Relaxed structures from a DFT study of Si on O's site in ZrO2 (P42/nmc)

They can include metastable forms and reference structures, such as a clean host or a free molecule. Learned potentials proposed many of the starting structures, and made any amorphous part.

A periodic cell (O39SiZr20, charge -3, net moment 1 μB), relaxed in HSE06:
60
Lattice="3.6008 7.2017 -5.2272 3.6008 7.2017 5.2272 7.2017 -3.6008 -5.2272" pbc="T T T"
O 9.577 2.481 -7.945
O 8.062 4.493 -7.727
Zr 6.368 4.393 -6.489
Zr 9.792 4.483 -6.515
O 6.915 6.238 -5.946
O 6.293 2.578 -5.499
O 10.044 2.759 -5.466
O 9.912 6.191 -5.383
O 13.341 9.832 -5.39
O 6.316 -0.701 -5.288
O 4.596 4.545 -5.058
O 8.128 4.362 -5
Si 5.085 8.059 -4.864
O 8.446 8.11 -4.879
O 8.441 0.932 -4.753
O 11.452 8.124 -4.712
Zr 11.59 10.071 -4.052
Zr 4.523 2.697 -3.966
Zr 7.973 6.303 -4.044
Zr 8.035 9.916 -4.033
Zr 8.183 2.74 -3.76
Zr 11.522 6.324 -3.8
Zr 7.94 -0.703 -3.728
Zr 4.152 6.089 -3.742
O 6.242 5.873 -3.168
O 2.672 2.641 -3.047
O 6.314 2.839 -2.96
O 10.012 2.547 -2.864
O 9.894 9.762 -2.876
O 6.301 10.104 -2.876
O 9.711 6.341 -2.791
O 6.235 -0.856 -2.618
O 4.669 1.023 -2.48
O 4.396 4.431 -2.365
O 7.87 8.055 -2.446
O 8.291 11.739 -2.394
O 8.217 4.354 -2.336
O 4.372 7.942 -2.241
O 8.098 0.986 -2.137
O 11.607 7.699 -2.029
Zr 2.711 0.912 -1.73
Zr 6.345 4.543 -1.471
Zr 9.673 8.076 -1.451
Zr 6.5 11.761 -1.408
Zr 6.17 8.257 -1.278
Zr 2.643 4.467 -1.195
Zr 6.308 0.866 -1.124
Zr 10.083 4.579 -1.033
O 6.12 6.363 -0.574
O 3.24 2.677 -0.535
O 6.363 2.795 -0.316
O 6.347 10.045 -0.326
O 8.014 4.676 0.162
O 7.965 8.111 0.167
O 4.548 4.545 0.285
O 4.607 8.219 0.252
Zr 4.509 6.373 1.162
Zr 8.221 6.367 1.322
O 6.348 6.514 2.036
O 4.373 8.117 2.705

A periodic cell (O39SiZr20, charge -4), relaxed in HSE06:
60
Lattice="3.6008 7.2017 -5.2272 3.6008 7.2017 5.2272 7.2017 -3.6008 -5.2272" pbc="T T T"
O 9.512 2.471 -7.875
O 7.933 4.513 -7.798
O 9.817 6.38 -7.741
Zr 9.693 4.435 -6.666
Zr 6.314 4.415 -6.461
Zr 9.931 7.993 -6.276
O 6.967 6.241 -5.97
O 6.222 2.575 -5.525
O 10.062 2.798 -5.448
O 13.321 9.846 -5.383
O 6.338 -0.668 -5.25
O 9.943 6.086 -5.328
O 8.082 4.302 -5.079
O 4.593 4.62 -5.052
Si 5.164 8.052 -4.902
O 8.483 8.058 -4.839
O 8.473 0.886 -4.703
O 11.474 8.104 -4.695
Zr 11.592 10.128 -4.094
Zr 4.515 2.705 -3.983
Zr 8.001 6.211 -4.038
Zr 8.005 9.868 -4.024
Zr 8.214 2.713 -3.778
Zr 7.914 -0.808 -3.694
Zr 4.104 6.179 -3.716
Zr 11.511 6.31 -3.743
O 6.226 5.914 -3.212
O 2.676 2.65 -3.049
O 6.327 2.937 -3.043
O 10.017 2.555 -2.858
O 9.883 9.734 -2.904
O 6.278 10.096 -2.853
O 9.705 6.358 -2.751
O 4.727 1.077 -2.484
O 8.231 4.417 -2.438
O 4.369 4.472 -2.379
O 7.86 8.063 -2.446
O 8.273 11.736 -2.401
O 4.372 7.986 -2.202
O 8.084 1.02 -2.124
O 11.607 7.671 -1.976
Zr 2.763 0.912 -1.772
Zr 6.347 4.537 -1.536
Zr 9.659 8.081 -1.46
Zr 6.49 11.775 -1.413
Zr 2.652 4.46 -1.152
Zr 6.188 8.252 -1.241
Zr 10.087 4.609 -0.948
O 3.298 2.655 -0.569
O 6.022 6.335 -0.629
O 6.372 2.788 -0.353
O 6.47 10.065 -0.334
O 7.955 4.717 0.041
O 7.952 8.067 0.164
O 4.5 4.525 0.315
O 4.773 8.252 0.341
Zr 4.53 6.379 1.155
Zr 8.271 6.314 1.333
O 6.366 6.527 2.01
O 4.369 8.115 2.759

A periodic cell (O39SiZr20, charge +3, net moment 1 μB), relaxed in HSE06:
60
Lattice="3.6008 7.2017 -5.2272 3.6008 7.2017 5.2272 7.2017 -3.6008 -5.2272" pbc="T T T"
Si 10.034 4.475 -9.31
O 9.845 3.098 -8.344
O 7.992 4.524 -7.536
Zr 6.252 4.458 -6.541
Zr 9.908 4.495 -6.443
O 13.874 9.92 -5.717
O 10.031 2.641 -5.65
O 10.031 6.344 -5.604
O 6.348 6.267 -5.49
O 6.382 2.665 -5.442
O 4.549 4.414 -5.078
O 8.222 0.94 -4.991
O 8.212 8.144 -5.016
O 11.824 8.134 -5.002
O 8.243 4.498 -4.942
Zr 4.683 6.328 -4.057
Zr 4.522 2.689 -4.029
Zr 11.822 6.231 -3.953
Zr 8.285 -0.816 -3.947
Zr 8.032 2.723 -3.93
Zr 8.153 6.331 -3.946
Zr 8.104 9.867 -3.88
Zr 11.53 9.78 -3.843
O 6.307 -1.351 -3.128
O 9.891 2.71 -3.01
O 9.958 6.273 -2.992
O 2.835 2.643 -2.83
O 6.23 2.709 -2.808
O 6.402 6.256 -2.843
O 9.841 9.83 -2.79
O 6.383 9.899 -2.814
O 4.42 4.665 -2.479
O 8.118 11.702 -2.468
O 4.651 0.652 -2.372
O 8.064 0.786 -2.409
O 8.068 4.44 -2.356
O 8.14 8.029 -2.373
O 11.786 8.161 -2.413
O 4.589 8.052 -2.333
Zr 9.936 4.485 -1.575
Zr 6.176 4.526 -1.48
Zr 2.817 0.837 -1.374
Zr 2.712 4.368 -1.267
Zr 6.335 8.031 -1.332
Zr 9.942 8.042 -1.299
Zr 6.351 11.672 -1.314
Zr 6.385 1.012 -1.217
O 10.217 6.251 -0.417
O 2.599 2.59 -0.209
O 6.486 2.811 -0.183
O 6.399 6.173 -0.211
O 6.326 9.848 -0.237
O 4.471 4.373 0.14
O 8.184 8.046 0.226
O 4.534 8.042 0.286
O 8.549 4.478 0.378
Zr 4.451 6.178 1.2
Zr 7.91 6.362 1.371
O 6.202 6.359 2.366
O 4.592 8.205 2.917

A periodic cell (O39SiZr20, charge +6), relaxed in DD-RSH-CAM:
60
Lattice="3.6008 7.2017 -5.2272 3.6008 7.2017 5.2272 7.2017 -3.6008 -5.2272" pbc="T T T"
O 9.814 2.906 -8.172
O 7.962 4.722 -7.656
Zr 9.981 4.568 -6.687
Zr 6.348 4.347 -6.395
O 5.78 6.347 -5.698
O 9.823 2.72 -5.535
O 10.001 6.4 -5.368
O 6.405 2.615 -5.341
O 8.017 8.008 -5.057
O 8.148 0.916 -4.974
O 7.994 4.599 -5.034
O 11.92 8.22 -4.954
O 4.495 4.3 -4.876
Zr 8.062 2.791 -3.966
Zr 11.722 6.43 -4.002
Zr 8.099 9.764 -3.969
Zr 4.47 2.54 -3.892
Zr 4.484 6.1 -3.775
Zr 8.235 6.283 -3.833
Zr 11.547 9.972 -3.771
Zr 8.235 -0.682 -3.719
O 10.327 3.174 -2.874
O 6.348 6.28 -2.945
O 6.397 -0.874 -2.753
O 6.256 2.686 -2.775
O 2.689 2.659 -2.712
O 9.97 6.189 -2.746
O 4.593 8.126 -2.69
O 6.455 9.987 -2.657
O 9.79 10.016 -2.702
O 4.581 0.784 -2.472
O 8.029 4.425 -2.46
O 8.228 0.981 -2.378
O 8.177 8.024 -2.44
O 11.645 8.129 -2.395
O 4.412 4.633 -2.29
O 8.116 12.075 -2.131
Zr 6.328 8.02 -1.406
Zr 6.354 0.894 -1.335
Zr 2.917 1.034 -1.311
Zr 6.238 4.374 -1.325
Zr 9.65 4.629 -1.272
Zr 2.579 4.413 -1.221
Zr 9.899 8.045 -1.234
Zr 6.346 11.505 -1.11
O 6.828 13.547 -0.455
O 6.31 6.23 -0.298
O 6.272 2.611 -0.132
O 9.883 6.297 -0.058
O 4.453 8.124 -0.071
O 6.245 9.778 -0.098
O 2.615 2.636 -0.026
O 4.447 4.372 0.227
O 8.129 4.42 0.191
O 8.094 8.068 0.156
Zr 4.463 6.308 0.822
Zr 8.207 6.297 1.276
O 5.779 6.846 2.339
Si 4.491 6.528 3.546
O 4.479 8.216 3.895

A periodic cell (O39SiZr20, charge +5, net moment 1 μB), relaxed in DD-RSH-CAM:
60
Lattice="3.6008 7.2017 -5.2272 3.6008 7.2017 5.2272 7.2017 -3.6008 -5.2272" pbc="T T T"
O 9.875 3.253 -8.453
O 7.911 4.492 -7.525
Zr 9.915 4.513 -6.516
Zr 6.228 4.59 -6.453
O 9.835 2.653 -5.619
O 10.099 6.39 -5.635
O 6.299 2.748 -5.407
O 6.202 6.435 -5.352
O 8.02 0.903 -5
O 4.393 4.481 -4.977
O 8.157 4.599 -4.971
O 8.186 8.166 -5.016
O 11.948 8.254 -5.014
Si 6.367 -2.668 -4.42
Zr 4.527 2.627 -4.014
Zr 8.005 2.773 -3.997
Zr 11.819 6.265 -4.019
Zr 8.071 6.401 -3.936
Zr 8.214 -0.788 -3.827
Zr 4.62 6.215 -3.838
Zr 11.497 9.845 -3.759
Zr 8.09 9.867 -3.826
O 6.261 -1.427 -3.2
O 9.928 6.361 -2.974
O 9.862 2.675 -2.936
O 2.851 2.69 -2.777
O 6.194 2.737 -2.771
O 6.37 6.247 -2.772
O 9.798 9.76 -2.703
O 6.365 9.991 -2.732
O 4.612 0.683 -2.373
O 8.026 0.803 -2.384
O 8.015 4.445 -2.435
O 8.072 8.035 -2.354
O 11.774 8.191 -2.386
O 8.121 11.728 -2.37
O 4.385 4.753 -2.321
O 4.629 8.096 -2.332
Zr 9.943 4.539 -1.866
Zr 2.807 0.894 -1.434
Zr 6.206 4.506 -1.405
Zr 6.3 7.988 -1.28
Zr 9.918 8.119 -1.304
Zr 6.326 11.581 -1.336
Zr 6.361 1.057 -1.184
Zr 2.637 4.333 -1.17
O 10.521 3.324 -0.3
O 10.335 5.866 -0.314
O 6.32 9.792 -0.188
O 2.489 2.508 -0.124
O 6.397 2.814 -0.089
O 6.309 6.184 -0.127
O 4.349 4.382 0.243
O 4.441 8.03 0.218
O 8.276 7.974 0.242
O 8.357 4.485 0.376
Zr 4.441 6.211 1.227
Zr 7.866 6.303 1.426
O 6.178 6.353 2.466
O 4.618 8.227 2.694

A periodic cell (O39SiZr20, charge +4), relaxed in DD-RSH-CAM:
60
Lattice="3.6008 7.2017 -5.2272 3.6008 7.2017 5.2272 7.2017 -3.6008 -5.2272" pbc="T T T"
Si 10.097 4.498 -9.361
O 9.925 3.136 -8.391
O 7.998 4.488 -7.557
Zr 6.282 4.479 -6.524
Zr 9.945 4.501 -6.469
O 9.977 2.654 -5.652
O 13.872 9.893 -5.715
O 10.015 6.35 -5.616
O 6.374 2.65 -5.454
O 6.202 6.396 -5.458
O 8.226 0.945 -4.97
O 4.575 4.373 -5.022
O 8.139 4.551 -4.979
O 11.814 8.135 -4.989
O 8.217 8.162 -5.043
Zr 4.55 2.593 -4.02
Zr 8.038 2.772 -3.964
Zr 4.642 6.125 -3.995
Zr 11.828 6.233 -3.959
Zr 8.154 6.363 -3.951
Zr 8.268 -0.762 -3.887
Zr 8.117 9.866 -3.856
Zr 11.554 9.799 -3.827
O 6.313 -1.36 -3.15
O 9.885 2.725 -3.024
O 9.961 6.279 -3.01
O 6.366 6.244 -2.879
O 2.85 2.639 -2.817
O 6.242 2.728 -2.81
O 9.848 9.833 -2.786
O 6.396 9.921 -2.807
O 4.67 0.683 -2.43
O 8.07 0.79 -2.388
O 8.067 4.465 -2.377
O 4.395 4.693 -2.429
O 8.129 8.018 -2.391
O 11.805 8.179 -2.397
O 8.135 11.719 -2.423
O 4.611 8.127 -2.285
Zr 9.942 4.474 -1.61
Zr 2.857 0.852 -1.459
Zr 6.197 4.519 -1.476
Zr 6.333 8.04 -1.315
Zr 9.945 8.033 -1.319
Zr 6.349 11.663 -1.311
Zr 6.403 1.029 -1.19
Zr 2.679 4.337 -1.201
O 10.202 6.25 -0.436
O 2.515 2.495 -0.182
O 6.497 2.835 -0.167
O 6.394 6.153 -0.214
O 6.337 9.839 -0.22
O 4.415 4.359 0.174
O 8.182 8.017 0.202
O 4.531 8.035 0.288
O 8.601 4.465 0.364
Zr 4.451 6.181 1.217
Zr 7.933 6.327 1.34
O 6.238 6.348 2.364
O 4.602 8.181 2.883

A periodic cell (O39SiZr20, charge +3, net moment 1 μB), relaxed in DD-RSH-CAM:
60
Lattice="3.6008 7.2017 -5.2272 3.6008 7.2017 5.2272 7.2017 -3.6008 -5.2272" pbc="T T T"
Si 10.07 4.535 -9.362
O 9.903 3.182 -8.372
O 7.965 4.497 -7.545
Zr 6.243 4.518 -6.515
Zr 9.918 4.527 -6.45
O 13.841 9.91 -5.702
O 9.927 2.672 -5.641
O 9.987 6.382 -5.609
O 6.335 2.682 -5.441
O 6.181 6.41 -5.44
O 4.538 4.391 -5.006
O 8.112 4.578 -4.967
O 8.173 8.157 -5
O 11.813 8.152 -4.953
O 8.158 0.961 -4.948
Zr 4.513 2.614 -3.996
Zr 8.015 2.793 -3.97
Zr 4.61 6.161 -3.996
Zr 11.779 6.258 -3.954
Zr 8.099 6.367 -3.904
Zr 8.098 9.891 -3.85
Zr 8.241 -0.738 -3.831
Zr 11.533 9.815 -3.784
O 6.273 -1.34 -3.135
O 9.846 2.768 -3.012
O 9.927 6.283 -2.991
O 2.786 2.658 -2.823
O 6.236 2.739 -2.817
O 6.314 6.292 -2.849
O 9.811 9.849 -2.761
O 6.388 9.954 -2.781
O 4.649 0.676 -2.444
O 8.022 4.499 -2.358
O 4.324 4.754 -2.445
O 8.105 8.028 -2.363
O 11.773 8.195 -2.363
O 8.101 11.753 -2.395
O 8.043 0.814 -2.348
O 4.586 8.196 -2.263
Zr 9.899 4.488 -1.598
Zr 2.863 0.917 -1.431
Zr 6.096 4.485 -1.448
Zr 6.316 8.04 -1.303
Zr 9.931 8.059 -1.286
Zr 6.311 11.667 -1.277
Zr 6.319 1.089 -1.173
Zr 2.689 4.316 -1.174
O 10.146 6.262 -0.41
O 6.351 6.181 -0.196
O 6.312 9.848 -0.204
O 2.455 2.504 -0.122
O 6.497 2.866 -0.105
O 4.397 4.419 0.223
O 8.152 8.043 0.219
O 4.481 8.059 0.302
O 8.573 4.478 0.38
Zr 4.434 6.236 1.27
Zr 7.891 6.335 1.342
O 6.217 6.357 2.394
O 4.567 8.179 2.905

A periodic cell (O39SiZr20, charge +2), relaxed in DD-RSH-CAM:
60
Lattice="3.6008 7.2017 -5.2272 3.6008 7.2017 5.2272 7.2017 -3.6008 -5.2272" pbc="T T T"
Si 10.09 4.496 -9.337
O 10.026 3.146 -8.373
O 8.053 4.215 -7.453
Zr 6.305 4.461 -6.542
Zr 9.932 4.477 -6.424
O 9.768 2.585 -5.693
O 10.18 6.392 -5.712
O 13.914 9.875 -5.684
O 6.524 2.659 -5.504
O 6.257 6.323 -5.429
O 4.594 4.268 -5.068
O 8.27 8.003 -5.064
O 8.154 0.761 -5.029
O 11.799 8.254 -5.038
O 8.263 4.564 -4.926
Zr 8.131 9.854 -4.162
Zr 8.165 2.639 -4.133
Zr 4.607 6.033 -4.122
Zr 11.721 6.365 -4.141
Zr 8.047 6.258 -3.782
Zr 8.351 -0.83 -3.71
Zr 4.53 2.659 -3.714
Zr 11.525 9.842 -3.714
O 6.262 -1.382 -3.136
O 9.88 2.783 -3.006
O 9.993 6.17 -3.03
O 2.678 2.562 -2.826
O 6.386 2.781 -2.827
O 6.205 6.27 -2.837
O 9.729 9.822 -2.803
O 6.544 9.973 -2.795
O 4.768 0.704 -2.583
O 4.305 4.636 -2.57
O 8.116 0.82 -2.433
O 8.106 7.901 -2.394
O 11.764 8.157 -2.437
O 8.173 11.889 -2.372
O 8.022 4.626 -2.269
O 4.627 8.332 -2.275
Zr 9.921 4.492 -1.582
Zr 2.996 0.852 -1.451
Zr 6.068 4.481 -1.443
Zr 6.358 8.103 -1.31
Zr 9.918 8.112 -1.345
Zr 6.381 11.674 -1.33
Zr 6.368 1.141 -1.218
Zr 2.701 4.197 -1.197
O 9.733 6.331 -0.451
O 6.17 9.906 -0.276
O 6.413 6.225 -0.222
O 2.506 2.391 -0.054
O 6.5 2.899 -0.067
O 8.094 8.258 0.146
O 4.396 4.518 0.188
O 4.463 8.016 0.307
O 8.592 4.393 0.423
Zr 8.079 6.476 1.079
Zr 4.61 6.307 1.443
O 6.479 6.288 2.368
O 4.641 7.912 3.013

A periodic cell (O39SiZr20, charge +1, net moment 1 μB), relaxed in DD-RSH-CAM:
60
Lattice="3.6008 7.2017 -5.2272 3.6008 7.2017 5.2272 7.2017 -3.6008 -5.2272" pbc="T T T"
O 9.889 2.34 -7.983
O 8.167 4.509 -7.557
Zr 6.37 4.559 -6.55
Zr 9.97 4.496 -6.446
O 10.025 6.34 -5.693
O 6.353 2.74 -5.525
O 9.846 2.711 -5.468
O 13.563 9.915 -5.52
O 6.147 6.366 -5.436
O 8.122 0.951 -4.988
O 8.079 4.596 -5.001
O 8.125 8.062 -5.021
O 4.465 4.413 -4.936
O 11.655 8.234 -4.908
Si 6.776 -2.464 -4.215
Zr 8.1 2.813 -3.982
Zr 11.742 6.384 -3.959
Zr 8.268 9.859 -3.963
Zr 4.553 2.666 -3.874
Zr 8.044 6.348 -3.91
Zr 11.893 10.074 -3.908
Zr 8.478 -0.611 -3.822
Zr 4.514 6.087 -3.788
O 6.468 -1.068 -3.27
O 9.874 6.121 -3.087
O 2.781 2.584 -2.855
O 6.342 2.574 -2.925
O 9.877 2.727 -2.905
O 9.998 9.882 -2.906
O 6.312 6.28 -2.817
O 6.523 9.942 -2.768
O 4.63 0.746 -2.416
O 8 4.428 -2.425
O 8.144 8.084 -2.422
O 8.184 0.843 -2.313
O 4.538 4.432 -2.335
O 11.673 7.797 -2.268
O 8.176 11.813 -2.294
O 4.55 8.075 -2.245
Zr 9.861 4.527 -1.557
Zr 2.844 0.868 -1.399
Zr 6.383 0.995 -1.289
Zr 2.683 4.473 -1.263
Zr 6.3 4.574 -1.27
Zr 6.356 8.168 -1.286
Zr 9.916 8.155 -1.345
Zr 6.399 11.736 -1.251
O 9.487 6.344 -0.544
O 6.083 2.722 -0.355
O 6.152 9.943 -0.25
O 2.634 2.591 -0.194
O 6.243 6.383 -0.239
O 8.005 8.196 0.217
O 4.398 4.508 0.312
O 7.725 4.502 0.257
O 4.416 8.1 0.385
Zr 8.031 6.354 1.166
Zr 4.502 6.303 1.356
O 6.343 6.329 2.358
O 4.555 8.042 3.041

A periodic cell (O39SiZr20), relaxed in DD-RSH-CAM:
60
Lattice="3.6008 7.2017 -5.2272 3.6008 7.2017 5.2272 7.2017 -3.6008 -5.2272" pbc="T T T"
O 9.666 2.607 -7.979
O 8.099 4.499 -7.698
Zr 6.32 4.434 -6.612
Zr 9.819 4.458 -6.469
O 6.925 6.202 -5.923
O 6.255 2.677 -5.548
O 10.068 2.656 -5.464
O 10.002 6.254 -5.467
O 13.568 10.09 -5.39
O 8.228 4.408 -4.987
O 4.503 4.531 -4.979
O 8.165 1.008 -4.917
O 11.875 8.119 -4.878
O 8.64 8.207 -4.93
Si 5.872 7.964 -4.294
Zr 8.116 6.368 -4.117
Zr 4.498 2.633 -3.99
Zr 11.581 10.023 -4.008
Zr 8.084 2.755 -3.861
Zr 7.917 9.773 -3.86
Zr 8.118 -0.681 -3.773
Zr 4.145 6.104 -3.782
Zr 11.688 6.325 -3.84
O 6.132 6.489 -3.306
O 6.272 2.857 -2.959
O 2.745 2.707 -2.887
O 9.836 6.306 -2.872
O 9.845 9.931 -2.931
O 6.311 -0.863 -2.798
O 9.859 2.834 -2.838
O 6.313 10.278 -2.693
O 4.632 0.998 -2.436
O 7.982 4.669 -2.428
O 8.1 1.013 -2.307
O 4.433 4.582 -2.328
O 8.04 8.115 -2.322
O 8.154 11.978 -2.295
O 11.637 7.929 -2.244
O 4.384 8.047 -2.172
Zr 2.758 0.848 -1.567
Zr 9.762 4.583 -1.425
Zr 6.33 0.861 -1.285
Zr 6.244 4.442 -1.331
Zr 2.619 4.458 -1.25
Zr 9.845 8.048 -1.317
Zr 6.208 8.14 -1.264
Zr 6.343 11.768 -1.225
O 6.135 6.295 -0.512
O 6.647 2.729 -0.427
O 2.627 2.673 -0.246
O 10.072 6.262 -0.197
O 6.401 9.906 -0.236
O 8.082 4.63 0.184
O 8.138 8.028 0.224
O 4.566 4.358 0.298
O 4.598 8.129 0.419
Zr 4.482 6.226 1.237
Zr 8.2 6.31 1.329
O 6.341 6.488 2.096
O 4.452 8.203 3.048

A periodic cell (O39SiZr20, charge -1, net moment 1 μB), relaxed in DD-RSH-CAM:
60
Lattice="3.6008 7.2017 -5.2272 3.6008 7.2017 5.2272 7.2017 -3.6008 -5.2272" pbc="T T T"
O 9.997 2.319 -7.998
O 8.252 4.485 -7.599
Zr 6.43 4.519 -6.612
Zr 10.024 4.516 -6.488
O 6.476 2.721 -5.613
O 9.779 2.723 -5.554
O 9.997 6.335 -5.625
O 13.554 9.912 -5.502
O 6.183 6.264 -5.41
O 8.117 0.874 -5.002
O 4.487 4.266 -4.988
O 8.099 4.594 -5.022
O 11.634 8.231 -4.957
O 8.055 8.002 -4.938
Si 7.073 -2.775 -4.475
Zr 8.104 2.759 -4.026
Zr 11.7 6.415 -4.024
Zr 8.2 9.83 -4.012
Zr 8.033 6.289 -3.895
Zr 11.938 9.972 -3.854
Zr 4.414 2.571 -3.759
Zr 4.635 5.887 -3.841
Zr 8.36 -0.664 -3.692
O 9.89 6.145 -3.076
O 6.316 -0.483 -3.018
O 6.329 2.533 -3.019
O 9.893 2.763 -2.974
O 9.952 9.997 -2.964
O 2.601 2.701 -2.801
O 6.297 6.334 -2.771
O 6.551 10.08 -2.748
O 7.945 4.433 -2.464
O 11.627 8.019 -2.363
O 8.121 8.151 -2.394
O 8.233 0.95 -2.299
O 4.537 4.326 -2.297
O 8.208 11.968 -2.251
O 4.441 1.076 -2.228
O 4.61 8.455 -2.146
Zr 9.853 4.525 -1.637
Zr 6.345 0.931 -1.403
Zr 9.896 8.17 -1.359
Zr 2.724 0.861 -1.263
Zr 6.434 11.716 -1.273
Zr 2.648 4.468 -1.241
Zr 6.287 4.504 -1.237
Zr 6.377 8.121 -1.21
O 9.375 6.378 -0.651
O 5.98 2.68 -0.415
O 6.189 6.311 -0.239
O 6.161 9.934 -0.206
O 2.641 2.593 -0.13
O 7.77 4.362 0.22
O 4.355 4.519 0.336
O 7.974 8.144 0.306
O 4.436 8.089 0.375
Zr 8.298 6.132 1.153
Zr 4.635 6.304 1.401
O 6.497 6.282 2.354
O 4.569 7.939 2.966

A periodic cell (O39SiZr20, charge -2), relaxed in DD-RSH-CAM:
60
Lattice="3.6008 7.2017 -5.2272 3.6008 7.2017 5.2272 7.2017 -3.6008 -5.2272" pbc="T T T"
O 9.985 2.362 -8.176
O 8.323 4.484 -7.649
Zr 6.5 4.49 -6.675
Zr 10.034 4.507 -6.479
O 6.383 2.736 -5.605
O 9.76 2.669 -5.634
O 9.748 6.298 -5.618
O 6.32 6.18 -5.396
O 8.035 0.859 -4.97
O 8.115 4.493 -5.021
O 4.357 4.356 -4.897
O 8.047 8.058 -4.939
O 11.442 8.07 -4.853
Si 7.564 -2.722 -4.757
Zr 8.074 2.721 -4.005
Zr 8.113 6.268 -3.996
Zr 8.232 9.864 -4.017
Zr 11.856 9.907 -3.979
Zr 11.717 6.304 -3.925
Zr 4.742 5.955 -3.803
Zr 8.39 -0.67 -3.693
Zr 4.427 2.599 -3.747
O 6.341 -0.577 -2.99
O 6.306 2.448 -3.032
O 9.907 2.769 -3.047
O 9.875 6.137 -3.021
O 9.976 10.072 -2.978
O 2.632 2.777 -2.788
O 6.41 6.368 -2.731
O 6.573 10.045 -2.73
O 7.918 4.374 -2.444
O 8.204 8.196 -2.411
O 8.204 0.893 -2.252
O 4.398 0.997 -2.277
O 11.623 8.032 -2.304
O 4.588 4.384 -2.241
O 8.188 11.977 -2.187
O 4.635 8.402 -2.094
Zr 9.853 4.442 -1.642
Zr 6.284 0.907 -1.394
Zr 2.658 4.483 -1.326
Zr 9.899 8.106 -1.276
Zr 6.468 8.16 -1.296
Zr 6.412 11.683 -1.239
Zr 2.563 0.878 -1.102
Zr 6.331 4.597 -1.144
O 9.335 6.325 -0.595
O 9.393 2.619 -0.523
O 6.108 2.703 -0.394
O 6.198 6.435 -0.205
O 6.146 9.883 -0.176
O 2.777 2.739 -0.143
O 7.787 4.492 0.336
O 8.044 8.191 0.279
O 4.518 4.562 0.366
O 4.259 8.088 0.381
Zr 8.248 6.279 1.247
Zr 4.649 6.324 1.402
O 6.464 6.235 2.372
O 4.596 8.045 2.808

A periodic cell (O39SiZr20, charge -3, net moment 1 μB), relaxed in DD-RSH-CAM:
60
Lattice="3.6008 7.2017 -5.2272 3.6008 7.2017 5.2272 7.2017 -3.6008 -5.2272" pbc="T T T"
O 9.589 2.474 -7.96
O 8.066 4.479 -7.711
Zr 6.375 4.397 -6.494
Zr 9.796 4.487 -6.512
O 6.916 6.233 -5.946
O 6.278 2.581 -5.522
O 10.055 2.761 -5.476
O 9.913 6.193 -5.392
O 13.345 9.826 -5.396
O 8.135 4.362 -4.983
O 4.589 4.53 -5.045
O 8.446 8.114 -4.881
O 8.428 0.949 -4.759
Si 5.094 8.062 -4.839
O 11.45 8.117 -4.715
Zr 7.962 6.315 -4.057
Zr 11.592 10.057 -4.05
Zr 4.519 2.685 -3.961
Zr 8.022 9.914 -4.044
Zr 8.187 2.751 -3.751
Zr 11.518 6.321 -3.792
Zr 7.937 -0.678 -3.738
Zr 4.161 6.069 -3.746
O 6.25 5.861 -3.164
O 2.67 2.635 -3.059
O 6.313 2.844 -2.977
O 10.016 2.539 -2.876
O 9.887 9.762 -2.895
O 6.302 10.127 -2.89
O 9.701 6.348 -2.808
O 6.232 -0.856 -2.634
O 4.668 1.025 -2.47
O 7.866 8.065 -2.439
O 8.295 11.743 -2.375
O 8.223 4.334 -2.311
O 4.397 4.439 -2.347
O 4.37 7.95 -2.222
O 8.094 0.978 -2.139
O 11.605 7.708 -2.033
Zr 2.712 0.917 -1.726
Zr 6.349 4.542 -1.471
Zr 9.676 8.071 -1.46
Zr 6.498 11.76 -1.413
Zr 6.164 8.244 -1.276
Zr 2.64 4.472 -1.197
Zr 6.303 0.866 -1.123
Zr 10.08 4.573 -1.025
O 6.129 6.359 -0.57
O 3.235 2.69 -0.545
O 6.373 2.793 -0.329
O 6.352 10.037 -0.345
O 9.908 6.502 -0.074
O 8.016 4.669 0.183
O 7.968 8.11 0.175
O 4.551 4.547 0.303
O 4.612 8.22 0.267
Zr 4.514 6.375 1.167
Zr 8.212 6.37 1.32
O 6.348 6.518 2.039
O 4.37 8.124 2.719

A periodic cell (O39SiZr20, charge -4), relaxed in DD-RSH-CAM:
60
Lattice="3.6008 7.2017 -5.2272 3.6008 7.2017 5.2272 7.2017 -3.6008 -5.2272" pbc="T T T"
O 9.527 2.468 -7.883
O 7.943 4.501 -7.787
Zr 9.706 4.441 -6.663
Zr 6.32 4.42 -6.465
Zr 9.928 7.996 -6.279
O 6.963 6.236 -5.966
O 6.209 2.58 -5.546
O 10.07 2.802 -5.454
O 13.324 9.839 -5.385
O 6.327 -0.675 -5.263
O 9.942 6.09 -5.338
O 8.087 4.305 -5.07
O 4.587 4.603 -5.038
Si 5.176 8.054 -4.889
O 8.483 8.06 -4.843
O 8.455 0.906 -4.711
O 11.468 8.098 -4.696
Zr 11.592 10.114 -4.091
Zr 4.513 2.694 -3.985
Zr 7.996 6.22 -4.048
Zr 7.994 9.864 -4.034
Zr 8.216 2.726 -3.771
Zr 7.911 -0.778 -3.697
Zr 4.114 6.153 -3.716
Zr 11.51 6.306 -3.743
O 6.238 5.901 -3.204
O 2.676 2.643 -3.057
O 6.327 2.938 -3.056
O 10.018 2.546 -2.866
O 9.876 9.736 -2.922
O 6.279 10.113 -2.864
O 9.701 6.368 -2.768
O 6.213 -0.814 -2.525
O 4.72 1.081 -2.473
O 8.234 4.408 -2.426
O 4.373 4.477 -2.363
O 7.86 8.073 -2.435
O 8.275 11.746 -2.377
O 4.374 7.997 -2.192
O 8.083 1.014 -2.124
O 11.609 7.678 -1.983
Zr 2.762 0.917 -1.772
Zr 6.353 4.533 -1.537
Zr 9.664 8.08 -1.467
Zr 6.487 11.77 -1.415
Zr 2.651 4.469 -1.151
Zr 6.185 8.24 -1.235
Zr 10.083 4.602 -0.943
O 3.288 2.67 -0.573
O 6.028 6.329 -0.623
O 6.381 2.785 -0.366
O 6.472 10.056 -0.348
O 7.951 4.704 0.055
O 7.957 8.065 0.175
O 4.494 4.526 0.334
O 4.773 8.247 0.348
Zr 4.531 6.378 1.159
Zr 8.265 6.307 1.329
O 6.366 6.53 2.016
O 4.367 8.124 2.765
